Relaxed structures: GeSi7

In GeSi7, every Ge atom was replaced by C or Sn. Each began in the structure of GeSi7, and the atoms and the lattice relaxed within its symmetry.

GeSi7 (Pm), relaxed in MS-B86bl (VASP):
{"group": "Pm", "cell": {"a": 6.384, "b": 3.861, "c": 6.686, "beta": 90.04}, "sites": [["Ge", "1a", 0.9351, 0, 0.1666], ["Si", "1a", 0.065, 0, 0.8296], ["Si", "1a", 0.4378, 0, 0.832], ["Si", "1a", 0.5572, 0, 0.1665], ["Si", "1b", 0.065, 0.5, 0.3371], ["Si", "1b", 0.4369, 0.5, 0.3345], ["Si", "1b", 0.5649, 0.5, 0.6669], ["Si", "1b", 0.938, 0.5, 0.6668]]}

CSi7 (Pm), relaxed in PBEsol (Quantum ESPRESSO):
{"group": "Pm", "cell": {"a": 6.019, "b": 3.608, "c": 6.317, "beta": 90.5}, "sites": [["C", "1a", 0.9409, 0, 0.1682], ["Si", "1a", 0.0448, 0, 0.8781], ["Si", "1a", 0.4307, 0, 0.8492], ["Si", "1a", 0.62, 0, 0.1664], ["Si", "1b", 0.0434, 0.5, 0.2972], ["Si", "1b", 0.4397, 0.5, 0.3134], ["Si", "1b", 0.5467, 0.5, 0.6608], ["Si", "1b", 0.9338, 0.5, 0.6666]]}

SnSi7 (Pm), relaxed in MS-B86bl (VASP):
{"group": "Pm", "cell": {"a": 6.515, "b": 3.936, "c": 6.838, "beta": 90.01}, "sites": [["Si", "1a", 0.0714, 0, 0.1856], ["Si", "1a", 0.4384, 0, 0.1726], ["Si", "1a", 0.5373, 0, 0.835], ["Si", "1b", 0.0748, 0.5, 0.6457], ["Si", "1b", 0.4365, 0.5, 0.6616], ["Si", "1b", 0.5692, 0.5, 0.3332], ["Si", "1b", 0.9387, 0.5, 0.3319], ["Sn", "1a", 0.9337, 0, 0.8346]]}

SnSi7 (Pm), held on the lattice of GeSi7, relaxed in PBEsol (Quantum ESPRESSO):
{"group": "Pm", "cell": {"a": 6.349, "b": 3.845, "c": 6.651, "beta": 90.0}, "sites": [["Si", "1a", 0.0723, 0, 0.8134], ["Si", "1a", 0.4389, 0, 0.8264], ["Si", "1a", 0.536, 0, 0.1644], ["Si", "1b", 0.0754, 0.5, 0.3553], ["Si", "1b", 0.4382, 0.5, 0.3387], ["Si", "1b", 0.5694, 0.5, 0.6674], ["Si", "1b", 0.9372, 0.5, 0.67], ["Sn", "1a", 0.9326, 0, 0.1646]]}

SnSi7 (Pm), held on the lattice of GeSi7, relaxed in r2SCAN (VASP):
{"group": "Pm", "cell": {"a": 6.363, "b": 3.849, "c": 6.662, "beta": 90.0}, "sites": [["Si", "1a", 0.0721, 0, 0.8137], ["Si", "1a", 0.4386, 0, 0.827], ["Si", "1a", 0.5368, 0, 0.1649], ["Si", "1b", 0.0752, 0.5, 0.3546], ["Si", "1b", 0.4373, 0.5, 0.3385], ["Si", "1b", 0.5695, 0.5, 0.6673], ["Si", "1b", 0.9378, 0.5, 0.6692], ["Sn", "1a", 0.9328, 0, 0.1648]]}
